Relaxed structures: NbTi3O8

In NbTi3O8, every Nb atom was replaced by V, Hf, Ta or W. Each began in the structure of NbTi3O8, and the atoms and the lattice relaxed within its symmetry.

HfTi3O8 (C222), relaxed in PBE (Quantum ESPRESSO):
{"group": "C222", "cell": {"a": 5.441, "b": 9.969, "c": 5.447}, "sites": [["Hf", "2c", 0, 0.5, 0.5], ["O", "4g", 0, 0.208, 0], ["O", "4h", 0, 0.2885, 0.5], ["O", "8l", 0.2429, 0.0494, 0.2408], ["Ti", "2a", 0, 0, 0], ["Ti", "4k", 0.25, 0.25, 0.2448]]}

VTi3O8 (C222), held on the lattice of NbTi3O8, spin-polarized, relaxed in PBE (Quantum ESPRESSO):
{"group": "C222", "cell": {"a": 5.465, "b": 9.716, "c": 5.466}, "sites": [["O", "4g", 0, 0.2056, 0], ["O", "4h", 0, 0.2979, 0.5], ["O", "8l", 0.248, 0.4572, 0.2529], ["Ti", "2a", 0, 0, 0], ["Ti", "4k", 0.25, 0.25, 0.2496], ["V", "2c", 0, 0.5, 0.5]]}
